Relaxed structures: Rb2KAu3Bi2

One point defect at a time was put into Rb2KAu3Bi2: Au interstitial; Bi interstitial. The perfect cell has 32 atoms. Its lattice was held, and the atoms relaxed.

A neutral Au interstitial in Rb2KAu3Bi2 (R-3m), 32-atom cell, relaxed in r2SCAN:
33
Lattice="6.488 -3.7459 7.422 0 7.4917 7.422 -6.488 -3.7459 7.422" pbc="T T T"
Au 1.281 0.797 3.473
Au -1.638 0.864 3.731
Rb 3.401 -1.616 5.259
Rb -3.477 -1.877 5.521
Rb 0.132 3.487 5.479
Bi -0.062 -0.312 5.656
K -0.579 -3.746 7.422
Au 2.512 -3.746 7.422
K 6.295 -3.746 7.422
K 3.397 1.926 7.757
Bi 3.466 -1.754 9.029
Bi -3.4 -1.884 9.135
Bi 0.083 3.383 9.124
Rb 0.065 -0.282 9.328
Au -0.004 -5.079 10.926
Au 1.962 2.615 10.983
Au -3.154 0 11.133
Au 3.423 0 11.133
Au -1.668 2.614 11.111
Au -1.668 -2.614 11.155
Au 1.962 -2.615 11.283
Au -0.004 5.079 11.34
Rb 0.065 0.282 12.938
Bi 0.083 -3.383 13.142
Bi -3.4 1.884 13.131
Bi 3.466 1.754 13.237
K 3.397 -1.926 14.509
Bi -0.062 0.312 16.61
Rb -3.477 1.877 16.745
Rb 0.132 -3.487 16.787
Rb 3.401 1.616 17.007
Au -1.638 -0.864 18.535
Au 1.281 -0.797 18.793

A neutral Au interstitial in Rb2KAu3Bi2 (R-3m), 32-atom cell, relaxed in PBEsol:
33
Lattice="6.3415 -3.6613 7.3982 0 7.3225 7.3982 -6.3415 -3.6613 7.3982" pbc="T T T"
Au 1.372 0.827 3.574
Au -1.532 0.891 3.789
Rb 3.442 -1.704 5.247
Rb -3.428 -1.81 5.465
Rb 0.073 3.401 5.5
Bi 0.027 -0.382 5.659
K -3.085 1.808 7.28
K -0.721 -3.661 7.398
Au 2.283 -3.661 7.398
K 6.247 -3.661 7.398
Bi -3.366 -1.799 9.021
Bi 3.434 -1.755 8.991
Bi 0.034 3.225 9.077
Rb 0.079 -0.375 9.305
Au 0.044 -4.768 10.769
Au 1.954 2.536 10.916
Au -1.779 2.537 11.029
Au -3.168 0 11.097
Au 3.366 0 11.097
Au -1.779 -2.537 11.166
Au 1.954 -2.536 11.278
Au 0.044 4.768 11.425
Rb 0.079 0.375 12.889
Bi 0.034 -3.225 13.118
Bi -3.366 1.799 13.174
Bi 3.434 1.755 13.204
K -3.085 -1.808 14.914
Bi 0.027 0.382 16.536
Rb 0.073 -3.401 16.694
Rb -3.428 1.81 16.73
Rb 3.442 1.704 16.947
Au -1.532 -0.891 18.406
Au 1.372 -0.827 18.621

A neutral Bi interstitial in Rb2KAu3Bi2 (R-3m), 32-atom cell, relaxed in r2SCAN:
33
Lattice="6.488 -3.7459 7.422 0 7.4917 7.422 -6.488 -3.7459 7.422" pbc="T T T"
Au 1.268 0.753 3.504
Au -1.599 0.811 3.839
Rb 3.634 -1.626 5.191
Rb -3.607 -1.818 5.488
Rb 0.125 3.346 5.495
Bi 0.007 -0.491 5.651
K -3.088 1.817 7.2
K -1.141 -3.746 7.422
Bi 2.052 -3.746 7.422
K 6.41 -3.746 7.422
Bi 3.729 -1.789 8.986
Bi -3.525 -1.85 9.118
Bi 0.099 3.171 9.184
Rb 0.142 -0.487 9.303
Au 0.117 -4.768 10.749
Au 2.087 2.568 10.989
Au -3.244 0 11.133
Au 3.268 0 11.133
Au -1.764 2.522 11.109
Au -1.764 -2.522 11.157
Au 2.087 -2.568 11.277
Au 0.117 4.768 11.517
Rb 0.142 0.487 12.963
Bi 0.099 -3.171 13.082
Bi -3.525 1.85 13.147
Bi 3.729 1.789 13.28
K -3.088 -1.817 15.066
Bi 0.007 0.491 16.615
Rb 0.125 -3.346 16.771
Rb -3.607 1.818 16.778
Rb 3.634 1.626 17.075
Au -1.599 -0.811 18.426
Au 1.268 -0.753 18.762

A neutral Bi interstitial in Rb2KAu3Bi2 (R-3m), 32-atom cell, relaxed in PBEsol:
33
Lattice="6.3415 -3.6613 7.3982 0 7.3225 7.3982 -6.3415 -3.6613 7.3982" pbc="T T T"
Au 1.406 0.858 3.622
Au -1.472 0.916 3.81
Rb 3.704 -1.747 5.174
Rb -3.548 -1.761 5.4
Bi 0.074 -0.466 5.631
Rb 0.039 3.298 5.569
K -6.329 -3.661 7.398
K -1.265 -3.661 7.398
Bi 1.846 -3.661 7.398
K -3.133 1.853 7.403
Bi 3.637 -1.752 8.872
Bi -3.49 -1.714 8.967
Bi 0.053 3.067 9.226
Rb 0.112 -0.516 9.287
Au 0.209 -4.48 10.487
Au 2.078 2.467 10.978
Au -1.875 -2.51 11.088
Au -3.315 0 11.097
Au 3.333 0 11.097
Au -1.875 2.51 11.107
Au 2.078 -2.467 11.216
Au 0.209 4.48 11.708
Rb 0.112 0.516 12.907
Bi 0.053 -3.067 12.969
Bi -3.49 1.714 13.228
Bi 3.637 1.752 13.323
K -3.133 -1.853 14.792
Rb 0.039 -3.298 16.626
Bi 0.074 0.466 16.564
Rb -3.548 1.761 16.795
Rb 3.704 1.747 17.021
Au -1.472 -0.916 18.385
Au 1.406 -0.858 18.572
